Relaxed structures from a DFT study of Sb on Si's site in SiO2 (P3221)

They can include metastable forms and reference structures, such as a clean host or a free molecule. Learned potentials proposed many of the starting structures, and made any amorphous part.

A periodic cell (O48SbSi23, charge -4, atomic moments summing to 0.5 μB), relaxed in r2SCAN:
72
Lattice="-4.9196 -8.521 0 -9.8392 0 0 0 0 -10.8317" pbc="T T T"
Si -8.453 -6.352 -10.804
Si -10.896 -1.924 -10.755
Si -6.044 -1.586 -10.718
O -11.86 -6.178 -10.277
O -4.425 -1.635 -10.276
O -6.967 -6.094 -10.218
O -9.509 -1.521 -10.082
O -6.333 -0.077 -9.964
O -9.302 -7.051 -9.662
O -4.522 -6.684 -9.668
O -7.089 -2.402 -9.712
O -2.064 -2.452 -9.602
Si -10.928 -7.109 -9.22
Si -3.557 -2.164 -9.055
Si -5.961 -6.469 -9.01
Si -8.421 -1.97 -8.914
O -4.178 -3.496 -8.386
O -6.463 -7.821 -8.285
O -10.628 -5.531 -8.256
O -9.033 -3.361 -8.309
O -5.995 -5.283 -7.913
O -3.442 -1.068 -7.868
O -8.274 -0.831 -7.83
Si -9.964 -4.36 -7.448
Si -5.17 -4.064 -7.236
Si -2.434 -0.034 -7.162
Sb -11.653 -8.191 -6.984
O -11.103 -3.422 -6.719
O -6.181 -2.944 -6.694
O -13.464 -7.002 -6.625
O -8.28 -7.499 -6.376
O -8.986 -4.954 -6.257
O -1.474 -0.835 -6.145
O -4.314 -4.562 -5.963
Si -11.128 -2.335 -5.522
Si -8.537 -6.229 -5.405
Si -3.674 -5.971 -5.437
Si -6.425 -2.06 -5.314
O -7.776 -1.198 -5.004
O -12.086 -5.593 -4.727
O -4.971 -1.604 -4.668
O -7.149 -5.965 -4.639
O -2.569 -2.58 -4.58
O -9.844 -2.509 -4.628
O -9.653 -6.613 -4.306
O -4.617 -6.464 -4.194
O -6.99 -3.172 -4.194
Si -8.421 -2.361 -3.8
Si -11.101 -6.287 -3.653
Si -3.845 -2.202 -3.689
Si -6.062 -6.367 -3.517
O -11.761 -7.636 -3.114
O -6.439 -7.843 -2.956
O -4.271 -3.521 -2.886
O -8.811 -3.631 -2.709
O -8.611 -1.135 -2.671
O -3.422 -1.067 -2.612
O -10.866 -5.269 -2.421
O -6.054 -5.341 -2.277
Si -7.581 -0.081 -2.04
Si -7.439 -8.497 -1.87
Si -9.856 -4.224 -1.695
Si -5.069 -4.199 -1.636
O -6.4 -0.923 -1.372
O -8.364 -7.318 -1.282
O -13.389 -7.631 -1.085
O -10.789 -3.076 -1.037
O -3.934 -5.033 -0.805
O -5.818 -3.163 -0.737
O -1.681 -0.617 -0.652
O -9.092 -4.968 -0.476
Si -13.32 -6.388 -0.048

A periodic cell (O108SbSi53, charge +1), relaxed in r2SCAN:
162
Lattice="7.3794 -4.2605 -10.8317 0 8.521 -10.8317 7.3794 4.2605 10.8317" pbc="T T T"
O 8.513 5.623 -17.442
O 5.756 3.619 -16.915
Si 6.26 2.228 -16.273
O 7.751 2.466 -15.671
O 7.688 6.098 -15.002
Si 11.141 6.259 -14.458
Si 8.69 1.966 -14.442
Si 6.199 6.292 -14.393
O 8.123 0.605 -13.806
O 5.695 4.895 -13.778
O 10.602 4.882 -13.824
O 8.749 3.112 -13.307
O 11.185 7.387 -13.306
O 6.253 7.41 -13.233
Si 9.675 4.261 -12.651
Si 7.183 -0.004 -12.638
Si 4.759 4.257 -12.623
O 6.258 1.148 -11.997
O 3.807 5.392 -11.975
O 8.743 5.409 -12.011
O 8.123 -0.613 -11.47
O 10.616 3.644 -11.492
O 5.696 3.654 -11.457
O 3.216 7.896 -11.455
O 8.174 7.919 -11.481
O 13.074 7.883 -11.505
Si 8.687 -1.979 -10.839
Si 6.217 2.265 -10.826
Si 3.761 6.52 -10.823
Si 8.693 6.53 -10.846
O 7.689 2.489 -10.211
O 5.215 6.767 -10.18
O 10.157 6.761 -10.211
O 10.15 1.753 -9.686
O 7.691 6.03 -9.678
O 12.616 6.009 -9.686
O 7.745 -2.481 -9.614
O 5.228 1.778 -9.645
O 2.767 6.032 -9.621
Si 1.245 6.093 -9.123
Si 6.257 -2.232 -9.009
Si 3.764 2.011 -9.01
Si 8.694 2.005 -9.042
Si 6.237 6.264 -9.029
Si 11.157 6.262 -9.044
O 3.339 9.078 -8.608
O 8.175 0.63 -8.375
O 5.703 4.885 -8.384
O 10.637 4.879 -8.403
O 8.181 9.136 -8.397
O 13.127 9.161 -8.368
O 3.812 3.146 -7.853
O 8.754 3.131 -7.885
O 1.129 7.167 -7.854
O 6.301 7.38 -7.861
O 11.244 7.386 -7.885
O 6.308 -1.11 -7.843
Si 7.199 0.078 -7.214
Si 4.752 4.289 -7.224
Si 9.7 4.264 -7.241
Sb 2.231 8.523 -7.22
Si 7.252 8.52 -7.225
Si 12.179 8.519 -7.224
O 11.194 1.116 -6.599
O 6.25 1.237 -6.623
O 8.774 5.415 -6.598
O 13.685 5.368 -6.61
O 3.818 5.481 -6.616
O 6.3 9.659 -6.59
O 11.245 9.651 -6.559
O 0.792 3.628 -6.073
O 10.633 3.633 -6.083
O 8.178 7.903 -6.052
O 3.254 -0.624 -6.046
O 8.103 -0.463 -5.969
O 5.653 3.705 -6.016
O 3.313 7.952 -5.817
Si 3.775 -2.005 -5.404
Si 11.145 2.249 -5.44
Si 1.313 2.252 -5.407
Si 6.205 2.311 -5.41
Si 8.73 6.523 -5.424
Si 8.625 -1.836 -5.332
Si 3.819 6.45 -5.328
O 10.145 -1.774 -4.827
O 5.233 -1.747 -4.758
O 2.769 2.502 -4.764
O 7.674 2.528 -4.781
O 12.607 2.482 -4.803
O 5.29 6.693 -4.762
O 10.199 6.758 -4.801
O 10.136 1.756 -4.277
O 12.654 6.018 -4.251
O 5.215 10.273 -4.27
O 5.226 1.766 -4.246
O 2.794 5.94 -4.203
O 7.757 5.997 -4.24
O 10.154 10.273 -4.239
Si 3.767 1.992 -3.598
Si 8.683 2.007 -3.627
Si 13.596 1.991 -3.623
Si 6.3 6.2 -3.594
Si 11.182 6.25 -3.62
Si 8.69 10.506 -3.606
O 3.237 0.61 -2.958
O 8.159 0.611 -3
O 13.075 0.601 -2.996
O 5.741 4.822 -2.984
O 10.648 4.868 -2.982
O 8.168 9.118 -2.969
O 11.227 7.366 -2.45
O 3.844 3.102 -2.424
O 8.772 3.111 -2.449
O 13.636 3.104 -2.448
O 6.326 7.318 -2.434
O 8.742 11.627 -2.441
Si 2.293 -0.007 -1.801
Si 7.237 0.023 -1.808
Si 12.137 0 -1.827
Si 4.784 4.257 -1.809
Si 9.712 4.259 -1.81
Si 7.231 8.494 -1.81
O 6.33 1.198 -1.184
O 11.229 1.154 -1.169
O 3.843 5.412 -1.194
O 8.774 5.409 -1.173
O 6.245 9.626 -1.217
O 1.364 1.143 -1.149
O 10.644 3.649 -0.636
O 5.738 3.692 -0.632
O 8.154 7.906 -0.618
Si 6.197 10.746 -0.059
Si 6.301 2.315 -0.024
Si 11.182 2.269 0.002
Si 3.768 6.523 -0.021
Si 8.683 6.511 0.007
O 7.691 10.935 0.543
O 7.759 2.52 0.621
O 12.654 2.503 0.632
O 2.79 2.553 0.59
O 5.228 6.75 0.625
O 10.137 6.763 0.657
O 5.293 1.821 1.145
O 10.201 1.76 1.184
O 7.676 5.988 1.162
Si 3.823 2.061 1.716
Si 8.731 1.996 1.805
Si 6.207 6.207 1.79
O 5.657 4.813 2.397
O 8.107 8.983 2.354
O 10.634 4.887 2.466
O 3.817 3.044 2.992
O 8.773 3.105 2.978
O 6.251 7.283 3.001
Si 4.753 4.231 3.604
Si 9.699 4.255 3.622
Si 7.199 8.441 3.596
O 8.753 5.389 4.266
O 5.7 3.633 4.765
Si 6.236 2.254 5.41
O 7.69 2.486 6.057
O 7.689 6.028 6.593

A periodic cell (O108SbSi53, charge -1), relaxed in r2SCAN:
162
Lattice="7.3794 -4.2605 -10.8317 0 8.521 -10.8317 7.3794 4.2605 10.8317" pbc="T T T"
O 8.822 5.507 -17.462
O 5.736 3.603 -16.893
Si 6.262 2.207 -16.272
O 7.714 2.354 -15.62
O 7.71 6.023 -15.077
Si 8.701 1.876 -14.431
Si 6.254 6.245 -14.44
Si 11.156 6.284 -14.407
O 7.959 0.614 -13.759
O 5.733 4.858 -13.798
O 10.676 4.922 -13.713
O 8.834 3.063 -13.333
O 6.295 7.369 -13.276
O 11.223 7.406 -13.244
Si 7.024 -0.004 -12.626
Si 4.789 4.243 -12.641
Si 9.694 4.233 -12.645
O 6.09 1.129 -11.953
O 8.711 5.343 -11.995
O 3.833 5.375 -12.022
O 7.962 -0.618 -11.487
O 3.273 7.858 -11.541
O 8.161 7.862 -11.473
O 13.121 7.917 -11.458
O 10.603 3.633 -11.447
O 5.707 3.656 -11.444
Si 3.765 6.496 -10.855
Si 8.696 -1.897 -10.843
Si 6.182 2.257 -10.798
Si 8.674 6.471 -10.837
O 7.686 2.418 -10.236
O 5.228 6.732 -10.208
O 10.138 6.72 -10.204
O 10.156 1.752 -9.654
O 2.774 5.971 -9.7
O 7.676 5.978 -9.661
O 12.615 6.02 -9.675
O 7.733 -2.396 -9.642
O 5.228 1.834 -9.565
Si 6.28 -2.232 -8.989
Si 3.75 2.048 -8.96
Si 8.683 1.974 -9.04
Si 6.216 6.249 -9.026
Si 1.343 6.251 -8.988
Si 11.158 6.258 -9.036
O 8.178 0.609 -8.356
O 10.634 4.882 -8.381
O 8.19 9.146 -8.376
O 13.124 9.155 -8.373
O 5.662 4.907 -8.327
O 8.722 3.137 -7.913
O 6.316 7.392 -7.89
O 11.237 7.394 -7.89
O 6.297 -1.132 -7.8
O 3.78 3.174 -7.802
O 1.475 7.267 -7.77
Si 7.242 0.016 -7.174
Si 9.681 4.248 -7.244
Sb 2.887 8.522 -7.175
Si 7.248 8.52 -7.224
Si 12.194 8.511 -7.219
Si 4.723 4.314 -7.149
O 11.166 1.083 -6.63
O 6.304 1.194 -6.587
O 8.759 5.386 -6.571
O 13.653 5.366 -6.628
O 6.315 9.649 -6.561
O 11.245 9.638 -6.554
O 3.802 5.455 -6.485
O 0.802 3.649 -6.075
O 10.609 3.59 -6.099
O 8.183 7.892 -6.066
O 3.25 -0.637 -6.049
O 8.151 -0.556 -5.971
O 5.678 3.672 -6.008
Si 11.131 2.204 -5.467
Si 3.779 -2.014 -5.401
Si 8.712 -1.984 -5.42
Si 1.308 2.284 -5.39
Si 6.226 2.283 -5.399
Si 8.695 6.512 -5.414
O 2.749 7.657 -5.282
Si 3.636 6.352 -5.125
O 12.606 2.421 -4.854
O 5.234 -1.772 -4.758
O 2.781 2.502 -4.776
O 10.151 6.748 -4.767
O 10.154 -1.721 -4.725
O 7.686 2.515 -4.748
O 5.157 6.695 -4.665
O 10.149 1.738 -4.272
O 7.682 6.028 -4.255
O 12.609 5.977 -4.288
O 5.23 1.744 -4.247
O 5.234 10.311 -4.235
O 10.141 10.295 -4.237
O 2.776 5.515 -4.015
Si 3.773 1.994 -3.604
Si 8.701 1.982 -3.607
Si 13.566 1.998 -3.626
Si 6.239 6.244 -3.57
Si 11.17 6.23 -3.623
Si 8.677 10.551 -3.608
O 3.224 0.612 -2.988
O 8.187 0.594 -2.97
O 13.101 0.596 -2.98
O 10.633 4.849 -2.985
O 8.159 9.16 -2.974
O 5.759 4.843 -2.946
O 13.474 3.119 -2.465
O 11.255 7.341 -2.452
O 3.875 3.087 -2.424
O 8.793 3.083 -2.424
O 6.328 7.368 -2.413
O 8.712 11.679 -2.449
Si 2.306 0.017 -1.797
Si 7.244 -0.017 -1.808
Si 12.181 0.011 -1.785
Si 9.716 4.249 -1.798
Si 4.79 4.257 -1.799
Si 7.255 8.53 -1.792
O 6.339 1.157 -1.18
O 3.862 5.408 -1.164
O 8.789 5.408 -1.169
O 1.431 1.19 -1.126
O 11.266 1.171 -1.14
O 6.332 9.677 -1.142
O 5.775 3.68 -0.66
O 10.646 3.659 -0.616
O 8.204 7.907 -0.643
Si 6.259 2.285 -0.025
Si 11.188 2.283 0.03
Si 3.771 6.515 0.006
Si 8.702 6.52 0.004
Si 6.269 10.797 0.025
O 2.781 2.931 0.424
O 7.713 2.495 0.641
O 5.228 6.775 0.647
O 12.632 2.531 0.69
O 10.149 6.763 0.671
O 7.711 11.044 0.683
O 5.188 1.841 1.082
O 7.683 5.996 1.144
O 10.174 1.773 1.183
Si 3.657 2.13 1.546
O 2.832 0.792 1.737
Si 8.709 2.007 1.812
Si 6.224 6.227 1.794
O 5.668 4.836 2.392
O 8.144 9.084 2.38
O 10.613 4.921 2.506
O 3.795 3.056 2.893
O 8.755 3.13 2.973
O 6.313 7.308 2.989
Si 4.722 4.201 3.544
Si 9.68 4.265 3.648
Si 7.238 8.496 3.578
O 8.724 5.378 4.317
O 5.67 3.613 4.719
Si 6.221 2.267 5.411
O 7.684 2.526 6.045
O 7.688 6.105 6.637

A periodic cell (O108SbSi53, charge -3), relaxed in r2SCAN:
162
Lattice="7.3794 -4.2605 -10.8317 0 8.521 -10.8317 7.3794 4.2605 10.8317" pbc="T T T"
O 8.737 5.426 -17.359
O 5.699 3.61 -16.887
Si 6.186 2.199 -16.244
O 7.627 2.235 -15.628
O 7.675 6.08 -15.013
Si 8.91 1.963 -14.614
Si 6.2 6.282 -14.411
Si 11.132 6.305 -14.429
O 8.139 0.671 -13.804
O 5.664 4.93 -13.739
O 10.66 4.95 -13.729
O 8.867 3.021 -13.325
O 11.225 7.434 -13.274
O 6.246 7.452 -13.3
Si 7.264 0.021 -12.671
Si 9.703 4.206 -12.67
Si 4.714 4.398 -12.511
O 8.728 5.306 -11.983
O 6.279 1.086 -11.94
O 3.295 7.857 -11.902
O 3.865 5.524 -11.82
O 8.186 -0.668 -11.518
O 5.72 3.638 -11.472
O 10.659 3.622 -11.491
O 8.157 7.823 -11.484
O 13.097 7.918 -11.486
Si 6.231 2.26 -10.842
Si 8.698 6.444 -10.842
Si 3.786 6.911 -10.643
O 5.411 6.71 -10.315
O 7.697 2.485 -10.197
O 10.178 6.723 -10.247
O 7.691 -2.523 -9.731
O 2.769 5.991 -9.691
O 12.638 6.024 -9.701
O 5.237 1.79 -9.646
O 10.166 1.797 -9.647
O 7.779 5.949 -9.605
O 3.64 8.32 -9.572
Si 6.268 6.217 -9.072
Si 1.331 6.331 -9.061
Si 11.177 6.256 -9.064
Si 6.275 -2.272 -9.032
Si 3.771 2.03 -9.035
Si 8.696 2.01 -9.026
O 8.194 0.635 -8.358
O 5.678 4.877 -8.387
O 10.648 4.882 -8.404
O 13.1 9.137 -8.393
O 8.157 9.157 -8.37
O 1.326 7.511 -7.993
O 6.345 -1.15 -7.87
O 3.805 3.138 -7.861
O 8.737 3.158 -7.882
O 6.341 7.315 -7.884
O 11.231 7.385 -7.908
Sb 2.886 8.572 -7.315
Si 7.256 0.002 -7.204
Si 4.73 4.299 -7.216
Si 9.713 4.267 -7.238
Si 7.206 8.492 -7.241
Si 12.181 8.506 -7.228
O 11.188 1.079 -6.661
O 6.288 1.164 -6.623
O 8.826 5.425 -6.553
O 13.508 5.361 -6.614
O 6.194 9.571 -6.608
O 11.229 9.65 -6.598
O 3.794 5.42 -6.54
O 3.261 -0.624 -6.101
O 10.639 3.59 -6.106
O 0.72 3.66 -6.142
O 5.69 3.657 -6.068
O 8.141 7.907 -6.054
O 8.129 -0.568 -5.981
Si 11.15 2.185 -5.491
Si 1.295 2.319 -5.478
Si 3.761 -2.009 -5.438
Si 8.669 -2.002 -5.398
Si 6.202 2.262 -5.442
Si 8.668 6.536 -5.39
Si 3.633 6.206 -5.109
O 2.775 2.592 -4.905
O 2.493 7.313 -4.871
O 5.204 -1.769 -4.773
O 12.596 2.448 -4.824
O 7.652 2.478 -4.761
O 10.118 -1.69 -4.726
O 5.147 6.66 -4.706
O 10.073 6.838 -4.677
O 5.175 1.743 -4.31
O 10.131 1.725 -4.317
O 7.64 5.979 -4.276
O 5.203 10.317 -4.267
O 10.097 10.277 -4.311
O 12.514 6.068 -4.245
O 2.925 5.231 -3.997
Si 3.7 2.02 -3.707
Si 8.613 10.489 -3.715
Si 8.696 1.978 -3.629
Si 13.618 2.026 -3.641
Si 6.197 6.194 -3.583
Si 11.114 6.365 -3.528
O 3.015 0.648 -3.238
O 13.11 0.637 -2.99
O 8.109 9.107 -3.048
O 8.202 0.615 -2.933
O 5.732 4.806 -2.909
O 10.623 4.956 -2.9
O 8.577 11.649 -2.606
O 8.806 3.121 -2.488
O 13.663 3.139 -2.48
O 3.843 3.006 -2.438
O 6.291 7.332 -2.437
O 11.177 7.484 -2.374
Si 2.204 -0.016 -1.998
Si 7.232 -0.006 -1.788
Si 12.181 0.036 -1.816
Si 4.727 4.189 -1.791
Si 9.685 4.274 -1.787
Si 7.211 8.512 -1.84
O 1.25 1.079 -1.283
O 11.253 1.188 -1.169
O 6.266 9.662 -1.22
O 6.344 1.161 -1.146
O 3.796 5.338 -1.149
O 8.713 5.391 -1.15
O 8.16 7.909 -0.68
O 5.662 3.609 -0.608
O 10.598 3.653 -0.605
Si 1.324 2.179 -0.091
Si 11.161 2.277 0.02
Si 3.77 6.492 -0.023
Si 8.686 6.542 -0.011
Si 6.255 10.782 -0.047
Si 6.217 2.246 0.053
O 2.817 2.268 0.472
O 7.724 10.998 0.527
O 7.72 2.519 0.617
O 5.251 6.726 0.571
O 10.153 6.759 0.615
O 12.608 2.516 0.674
O 5.313 1.724 1.247
O 10.155 1.74 1.169
O 7.705 6.051 1.171
Si 3.702 1.555 1.695
Si 8.688 2.003 1.796
Si 6.22 6.249 1.774
O 5.712 4.873 2.406
O 10.627 4.899 2.43
O 8.083 9.222 2.413
O 3.781 3.073 2.72
O 8.763 3.13 2.949
O 6.244 7.4 2.901
Si 4.676 4.152 3.44
Si 7.152 8.57 3.547
Si 9.693 4.277 3.591
O 8.749 5.413 4.229
O 5.625 3.57 4.643
Si 6.153 2.226 5.33
O 7.651 2.421 5.899
O 7.696 6.068 6.537

A periodic cell (O108SbSi53, charge -2, atomic moments summing to 0.5 μB), relaxed in r2SCAN:
162
Lattice="7.3794 -4.2605 -10.8317 0 8.521 -10.8317 7.3794 4.2605 10.8317" pbc="T T T"
O 8.655 5.454 -17.383
O 5.685 3.599 -16.881
Si 6.221 2.201 -16.258
O 7.642 2.327 -15.607
O 7.684 6.096 -14.985
Si 8.909 2.01 -14.6
Si 6.212 6.283 -14.4
Si 11.139 6.318 -14.416
O 8.135 0.706 -13.83
O 5.675 4.898 -13.769
O 10.699 4.968 -13.68
O 8.886 3.057 -13.31
O 11.249 7.455 -13.268
O 6.222 7.414 -13.237
Si 7.218 0.082 -12.716
Si 9.712 4.242 -12.638
Si 4.753 4.26 -12.608
O 6.236 1.17 -12.018
O 8.715 5.345 -11.981
O 3.793 5.382 -11.971
O 8.1 -0.571 -11.522
O 3.251 7.885 -11.534
O 8.137 7.863 -11.469
O 13.134 7.936 -11.46
O 5.691 3.66 -11.433
O 10.634 3.662 -11.43
Si 6.23 2.258 -10.838
Si 3.732 6.527 -10.819
Si 8.657 6.472 -10.832
O 7.695 2.477 -10.198
O 10.115 6.735 -10.19
O 5.214 6.752 -10.209
O 7.752 -2.418 -9.683
O 5.247 1.745 -9.66
O 2.745 6.028 -9.659
O 7.655 5.985 -9.659
O 12.601 6.044 -9.683
O 10.165 1.77 -9.644
Si 6.309 -2.248 -9
Si 3.786 1.979 -9.029
Si 8.696 1.996 -9.024
Si 6.193 6.261 -9.026
Si 11.149 6.278 -9.035
Si 1.336 6.346 -8.901
O 3.155 9.143 -8.846
O 8.194 0.623 -8.352
O 10.637 4.903 -8.362
O 13.134 9.147 -8.385
O 8.171 9.163 -8.417
O 5.646 4.911 -8.342
O 3.851 3.073 -7.852
O 8.748 3.143 -7.88
O 6.311 7.405 -7.894
O 11.216 7.425 -7.901
O 6.331 -1.141 -7.822
O 1.448 7.337 -7.68
Si 7.259 0.009 -7.179
Si 4.733 4.25 -7.18
Si 9.691 4.27 -7.218
Si 7.241 8.541 -7.249
Si 12.194 8.523 -7.226
Sb 2.983 8.513 -6.899
O 11.195 1.14 -6.633
O 6.293 1.17 -6.601
O 8.76 5.408 -6.559
O 13.593 5.356 -6.617
O 6.318 9.677 -6.585
O 11.258 9.677 -6.583
O 3.742 5.29 -6.488
O 3.249 -0.612 -6.063
O 10.612 3.623 -6.059
O 0.798 3.663 -6.09
O 5.734 3.652 -6.053
O 8.186 7.922 -6.095
O 8.143 -0.538 -5.952
Si 3.777 -1.993 -5.417
Si 8.658 -1.991 -5.393
Si 11.15 2.232 -5.445
Si 1.332 2.297 -5.435
Si 6.243 2.265 -5.416
Si 8.677 6.547 -5.415
Si 3.634 6.27 -5.177
O 2.502 7.416 -4.879
O 2.803 2.48 -4.807
O 7.703 2.487 -4.761
O 12.615 2.46 -4.82
O 5.157 6.721 -4.762
O 5.214 -1.745 -4.744
O 10.101 -1.689 -4.694
O 10.116 6.79 -4.743
O 10.162 1.73 -4.267
O 5.249 1.75 -4.252
O 12.548 5.979 -4.287
O 7.657 6.075 -4.262
O 10.121 10.294 -4.277
O 5.22 10.337 -4.245
O 2.923 5.333 -4.017
Si 3.784 1.999 -3.62
Si 8.707 1.955 -3.61
Si 13.627 2.036 -3.631
Si 6.195 6.293 -3.613
Si 11.133 6.253 -3.605
Si 8.665 10.552 -3.634
O 3.233 0.613 -3.004
O 8.177 0.577 -2.966
O 13.143 0.652 -2.957
O 5.735 4.893 -2.967
O 10.593 4.867 -2.976
O 8.144 9.163 -3.001
O 13.641 3.178 -2.5
O 6.272 7.423 -2.451
O 8.723 11.668 -2.469
O 3.896 3.067 -2.417
O 8.796 3.058 -2.427
O 11.221 7.356 -2.425
Si 2.302 0.018 -1.821
Si 7.221 -0.002 -1.795
Si 12.208 0.042 -1.79
Si 9.701 4.231 -1.794
Si 4.776 4.278 -1.824
Si 7.243 8.54 -1.809
O 1.398 1.185 -1.18
O 6.347 1.197 -1.172
O 8.75 5.363 -1.155
O 11.28 1.19 -1.142
O 3.846 5.404 -1.147
O 6.379 9.702 -1.111
O 5.787 3.717 -0.686
O 8.205 7.876 -0.694
O 10.655 3.663 -0.618
Si 6.288 2.339 -0.029
Si 11.208 2.293 0.033
Si 1.335 2.35 -0.05
Si 3.775 6.528 0.006
Si 8.704 6.507 -0.014
Si 6.288 10.829 0.05
O 2.822 2.71 0.475
O 7.765 2.544 0.598
O 10.166 6.734 0.629
O 5.243 6.772 0.633
O 12.655 2.528 0.686
O 7.7 11.12 0.744
O 5.285 1.899 1.136
O 10.195 1.78 1.188
O 7.7 6.02 1.154
Si 3.746 2.047 1.646
Si 8.72 2.021 1.791
Si 6.237 6.25 1.793
O 5.697 4.86 2.401
O 10.63 4.852 2.428
O 8.12 9.148 2.397
O 3.792 3.118 2.883
O 8.752 3.121 2.975
O 6.308 7.34 2.975
Si 4.73 4.238 3.543
Si 9.693 4.268 3.609
Si 7.223 8.531 3.581
O 8.764 5.422 4.236
O 5.669 3.642 4.719
Si 6.201 2.284 5.397
O 7.666 2.54 6.031
O 7.709 6.057 6.563

A periodic cell (O108SbSi53, atomic moments summing to 0.8 μB), relaxed in r2SCAN:
162
Lattice="7.3794 -4.2605 -10.8317 0 8.521 -10.8317 7.3794 4.2605 10.8317" pbc="T T T"
O 5.704 3.581 -16.895
O 8.196 5.284 -16.891
Si 6.242 2.203 -16.263
O 7.703 2.425 -15.624
O 7.701 6.383 -14.676
Si 11.133 6.238 -14.461
Si 8.702 1.973 -14.438
Si 6.146 6.389 -14.266
O 8.188 0.593 -13.777
O 10.608 4.869 -13.796
O 5.695 4.945 -13.721
O 8.732 3.112 -13.288
O 11.207 7.37 -13.306
O 6.057 7.514 -13.107
Si 7.232 -0.019 -12.627
Si 4.756 4.253 -12.601
Si 9.667 4.254 -12.636
O 6.29 1.124 -11.988
O 8.737 5.397 -11.986
O 3.79 5.366 -11.949
O 8.161 -0.633 -11.451
O 10.603 3.639 -11.469
O 3.22 7.87 -11.46
O 8.129 7.904 -11.475
O 13.089 7.872 -11.487
O 5.699 3.629 -11.449
Si 6.229 2.243 -10.823
Si 3.748 6.502 -10.797
Si 8.675 6.526 -10.836
O 7.695 2.473 -10.196
O 5.218 6.733 -10.182
O 10.139 6.766 -10.203
O 10.153 1.736 -9.674
O 7.688 6.014 -9.664
O 12.602 6.006 -9.681
O 7.787 -2.471 -9.581
O 5.231 1.757 -9.649
O 2.758 5.993 -9.621
Si 6.284 -2.253 -9.003
Si 3.773 2.003 -9.005
Si 8.697 1.985 -9.026
Si 1.264 6.139 -9.042
Si 6.231 6.254 -9.019
Si 11.146 6.269 -9.039
O 3.581 8.975 -8.696
O 8.176 0.612 -8.359
O 5.71 4.881 -8.358
O 10.637 4.889 -8.381
O 13.147 9.14 -8.367
O 8.183 9.159 -8.431
O 8.762 3.119 -7.878
O 6.326 7.387 -7.874
O 11.226 7.412 -7.897
O 6.301 -1.13 -7.84
O 3.829 3.13 -7.848
O 1.21 7.176 -7.796
Sb 2.144 8.777 -7.308
Si 7.225 0.023 -7.191
Si 4.753 4.284 -7.201
Si 9.704 4.251 -7.226
Si 7.268 8.533 -7.249
Si 12.187 8.517 -7.219
O 11.181 1.086 -6.589
O 6.285 1.182 -6.582
O 3.813 5.443 -6.588
O 8.776 5.399 -6.583
O 13.668 5.35 -6.605
O 6.332 9.669 -6.596
O 11.281 9.674 -6.554
O 0.791 3.626 -6.059
O 10.629 3.602 -6.071
O 8.213 7.914 -6.09
O 3.277 -0.614 -6.027
O 8.144 -0.573 -6
O 5.674 3.669 -6.022
O 3.262 7.976 -5.967
Si 3.797 -1.998 -5.385
Si 11.134 2.212 -5.426
Si 1.324 2.258 -5.394
Si 6.216 2.285 -5.399
Si 8.72 6.53 -5.432
Si 3.768 6.553 -5.409
Si 8.55 -1.91 -5.19
O 10.118 -1.802 -4.803
O 12.593 2.45 -4.779
O 7.679 2.522 -4.76
O 5.254 6.767 -4.813
O 10.179 6.754 -4.784
O 5.241 -1.732 -4.711
O 2.774 2.514 -4.737
O 10.124 1.718 -4.262
O 7.715 6.035 -4.268
O 5.209 10.257 -4.277
O 5.229 1.749 -4.236
O 2.797 6.018 -4.225
O 12.627 5.978 -4.249
O 10.153 10.275 -4.241
Si 3.779 1.997 -3.577
Si 8.674 1.98 -3.605
Si 13.607 1.979 -3.612
Si 11.17 6.24 -3.614
Si 6.244 6.256 -3.65
Si 8.689 10.506 -3.602
O 8.105 0.604 -2.978
O 13.099 0.591 -2.972
O 5.699 4.869 -3.04
O 10.633 4.865 -2.966
O 8.176 9.118 -2.962
O 3.231 0.62 -2.942
O 6.301 7.345 -2.459
O 11.241 7.365 -2.455
O 3.882 3.099 -2.397
O 8.787 3.082 -2.426
O 13.674 3.101 -2.448
O 8.742 11.629 -2.442
Si 2.296 -0.015 -1.786
Si 7.177 0.05 -1.768
Si 12.155 -0.024 -1.816
Si 9.72 4.235 -1.79
Si 4.806 4.292 -1.825
Si 7.229 8.489 -1.811
O 11.241 1.129 -1.155
O 6.359 1.287 -1.157
O 3.847 5.419 -1.189
O 6.269 9.626 -1.191
O 1.364 1.125 -1.123
O 8.777 5.371 -1.142
O 5.822 3.789 -0.667
O 10.678 3.63 -0.633
O 8.15 7.869 -0.634
Si 1.361 2.268 0.018
Si 11.218 2.252 0.008
Si 6.381 2.425 -0.023
Si 3.767 6.52 -0.007
Si 8.678 6.492 0.02
Si 6.221 10.742 -0.025
O 2.856 2.511 0.585
O 12.699 2.474 0.618
O 7.862 2.589 0.59
O 5.224 6.759 0.642
O 7.695 10.944 0.597
O 10.132 6.746 0.67
O 10.253 1.763 1.213
O 5.415 1.97 1.177
O 7.668 5.979 1.175
Si 3.906 1.99 1.708
Si 8.771 2.016 1.803
Si 6.2 6.205 1.807
O 5.643 4.814 2.407
O 8.11 8.99 2.368
O 10.652 4.876 2.475
O 3.823 3.007 2.98
O 8.799 3.104 2.997
O 6.26 7.277 3.017
Si 4.735 4.2 3.599
Si 9.722 4.257 3.64
Si 7.208 8.445 3.6
O 8.78 5.395 4.279
O 5.695 3.627 4.768
Si 6.231 2.248 5.412
O 7.682 2.489 6.071
O 7.694 6.015 6.593
